Relaxed structures: Ba2TiPbO6

In Ba2TiPbO6, every Ba atom was replaced by Ca or Sr. Each began in the structure of Ba2TiPbO6, and the atoms and the lattice relaxed within its symmetry.

Ba2TiPbO6 (Fm-3m), relaxed in r2SCAN (our DFT code):
{"group": "Fm-3m", "cell": {"a": 8.268}, "sites": [["Ba", "8c", 0.25, 0.25, 0.25], ["O", "24e", 0, 0, 0.2617], ["Pb", "4a", 0, 0, 0], ["Ti", "4b", 0, 0, 0.5]]}

Ba2TiPbO6 (Fm-3m), relaxed in rSCAN (VASP):
{"group": "Fm-3m", "cell": {"a": 8.266}, "sites": [["Ba", "8c", 0.25, 0.25, 0.25], ["O", "24e", 0, 0, 0.2384], ["Pb", "4b", 0, 0, 0.5], ["Ti", "4a", 0, 0, 0]]}

Ba2TiPbO6 (Fm-3m), relaxed in mBEEF (VASP):
{"group": "Fm-3m", "cell": {"a": 8.292}, "sites": [["Ba", "8c", 0.25, 0.25, 0.25], ["O", "24e", 0, 0, 0.2619], ["Pb", "4a", 0, 0, 0], ["Ti", "4b", 0, 0, 0.5]]}

Ca2TiPbO6 (Fm-3m), unstable to distortion according to a learned potential, relaxed in r2SCAN (our DFT code):
{"group": "Fm-3m", "cell": {"a": 8.037}, "sites": [["Ca", "8c", 0.25, 0.25, 0.25], ["O", "24e", 0, 0, 0.2606], ["Pb", "4a", 0, 0, 0], ["Ti", "4b", 0, 0, 0.5]]}

Ca2TiPbO6 (Fm-3m), unstable to distortion according to a learned potential, relaxed in rSCAN (VASP):
{"group": "Fm-3m", "cell": {"a": 8.043}, "sites": [["Ca", "8c", 0.25, 0.25, 0.25], ["O", "24e", 0, 0, 0.2396], ["Pb", "4b", 0, 0, 0.5], ["Ti", "4a", 0, 0, 0]]}

Ca2TiPbO6 (Fm-3m), unstable to distortion according to a learned potential, relaxed in mBEEF (VASP):
{"group": "Fm-3m", "cell": {"a": 8.05}, "sites": [["Ca", "8c", 0.25, 0.25, 0.25], ["O", "24e", 0, 0, 0.2394], ["Pb", "4b", 0, 0, 0.5], ["Ti", "4a", 0, 0, 0]]}

Sr2TiPbO6 (Fm-3m), unstable to distortion according to a learned potential, relaxed in r2SCAN (our DFT code):
{"group": "Fm-3m", "cell": {"a": 8.125}, "sites": [["O", "24e", 0, 0, 0.2391], ["Pb", "4b", 0, 0, 0.5], ["Sr", "8c", 0.25, 0.25, 0.25], ["Ti", "4a", 0, 0, 0]]}

Sr2TiPbO6 (Fm-3m), unstable to distortion according to a learned potential, relaxed in rSCAN (VASP):
{"group": "Fm-3m", "cell": {"a": 8.129}, "sites": [["O", "24e", 0, 0, 0.2608], ["Pb", "4a", 0, 0, 0], ["Sr", "8c", 0.25, 0.25, 0.25], ["Ti", "4b", 0, 0, 0.5]]}

Sr2TiPbO6 (Fm-3m), unstable to distortion according to a learned potential, relaxed in mBEEF (VASP):
{"group": "Fm-3m", "cell": {"a": 8.15}, "sites": [["O", "24e", 0, 0, 0.2389], ["Pb", "4b", 0, 0, 0.5], ["Sr", "8c", 0.25, 0.25, 0.25], ["Ti", "4a", 0, 0, 0]]}

Sr2TiPbO6 (Fm-3m), held on the lattice of Ba2TiPbO6, relaxed in r2SCAN (our DFT code):
{"group": "Fm-3m", "cell": {"a": 8.269}, "sites": [["O", "24e", 0, 0, 0.2613], ["Pb", "4a", 0, 0, 0], ["Sr", "8c", 0.25, 0.25, 0.25], ["Ti", "4b", 0, 0, 0.5]]}

Sr2TiPbO6 (Fm-3m), held on the lattice of Ba2TiPbO6, relaxed in PBEsol (our DFT code):
{"group": "Fm-3m", "cell": {"a": 8.232}, "sites": [["O", "24e", 0, 0, 0.2617], ["Pb", "4a", 0, 0, 0], ["Sr", "8c", 0.25, 0.25, 0.25], ["Ti", "4b", 0, 0, 0.5]]}

Sr2TiPbO6 (Fm-3m), held on the lattice of Ba2TiPbO6, relaxed in rSCAN (VASP):
{"group": "Fm-3m", "cell": {"a": 8.266}, "sites": [["O", "24e", 0, 0, 0.2612], ["Pb", "4a", 0, 0, 0], ["Sr", "8c", 0.25, 0.25, 0.25], ["Ti", "4b", 0, 0, 0.5]]}

Sr2TiPbO6 (Fm-3m), held on the lattice of Ba2TiPbO6, relaxed in mBEEF (VASP):
{"group": "Fm-3m", "cell": {"a": 8.291}, "sites": [["O", "24e", 0, 0, 0.2385], ["Pb", "4b", 0, 0, 0.5], ["Sr", "8c", 0.25, 0.25, 0.25], ["Ti", "4a", 0, 0, 0]]}
